Relaxed structures: RbNaHg2Br6

In RbNaHg2Br6, one Hg atom in 8 was replaced by Ga, Ag or In. All runs used one cell of 40 atoms, in which the atoms and the lattice relaxed.

Ga substituting for Hg in RbNaHg2Br6 (R-3), 1 in 8, spin-polarized, relaxed in PBEsol:
{"group": "R3", "cell": {"a": 14.199, "c": 24.866}, "sites": [["Br", "9b", 0.0022, 0.176, 0.4361], ["Br", "9b", 0.0026, 0.6753, 0.4361], ["Br", "9b", 0.0067, 0.1652, 0.1032], ["Br", "9b", 0.007, 0.3402, 0.2306], ["Br", "9b", 0.0083, 0.8393, 0.2309], ["Br", "9b", 0.1599, 0.6682, 0.2305], ["Br", "9b", 0.1605, 0.1552, 0.8961], ["Br", "9b", 0.1637, 0.0069, 0.7695], ["Ga", "3a", 0, 0, 0.8304], ["Hg", "3a", 0, 0, 0.1697], ["Hg", "9b", 0.1669, 0.8331, 0.1647], ["Hg", "9b", 0.1675, 0.8324, 0.5021], ["Na", "3a", 0, 0, 0.4997], ["Na", "9b", 0.0006, 0.5003, 0.4998], ["Rb", "3a", 0, 0, 0.0006], ["Rb", "9b", 0.1664, 0.3358, 0.3335]]}

Ag substituting for Hg in RbNaHg2Br6 (R-3), 1 in 8, spin-polarized, relaxed in PBEsol:
{"group": "R3", "cell": {"a": 14.192, "c": 24.85}, "sites": [["Ag", "3a", 0, 0, 0.8321], ["Br", "9b", 0.0026, 0.1763, 0.4358], ["Br", "9b", 0.005, 0.1642, 0.1029], ["Br", "9b", 0.0071, 0.8388, 0.2309], ["Br", "9b", 0.0073, 0.6669, 0.1024], ["Br", "9b", 0.009, 0.3394, 0.2308], ["Br", "9b", 0.1588, 0.6667, 0.2304], ["Br", "9b", 0.1609, 0.1547, 0.8958], ["Br", "9b", 0.1641, 0.0093, 0.7708], ["Hg", "3a", 0, 0, 0.1694], ["Hg", "9b", 0.0008, 0.5003, 0.8312], ["Hg", "9b", 0.167, 0.8327, 0.5018], ["Na", "3a", 0, 0, 0.4995], ["Na", "9b", 0.0017, 0.5006, 0.4998], ["Rb", "3a", 0, 0, 0.0001], ["Rb", "9b", 0.1673, 0.8317, 0.3336]]}

In substituting for Hg in RbNaHg2Br6 (R-3), 1 in 8, relaxed in PBEsol:
{"group": "R3", "cell": {"a": 14.352, "c": 24.77}, "sites": [["Br", "9b", 0.0002, 0.1561, 0.769], ["Br", "9b", 0.002, 0.342, 0.2299], ["Br", "9b", 0.0023, 0.6553, 0.1042], ["Br", "9b", 0.0065, 0.1652, 0.1037], ["Br", "9b", 0.0103, 0.8391, 0.2313], ["Br", "9b", 0.1539, 0.1509, 0.8946], ["Br", "9b", 0.1602, 0.4907, 0.101], ["Br", "9b", 0.1665, 0.6744, 0.2315], ["Hg", "3a", 0, 0, 0.1712], ["Hg", "9b", 0, 0.5003, 0.8308], ["Hg", "9b", 0.0079, 0.5038, 0.1701], ["In", "3a", 0, 0, 0.8289], ["Na", "3a", 0, 0, 0.498], ["Na", "9b", 0.1671, 0.8313, 0.8335], ["Rb", "3a", 0, 0, 0.0028], ["Rb", "9b", 0.1618, 0.336, 0.3335]]}
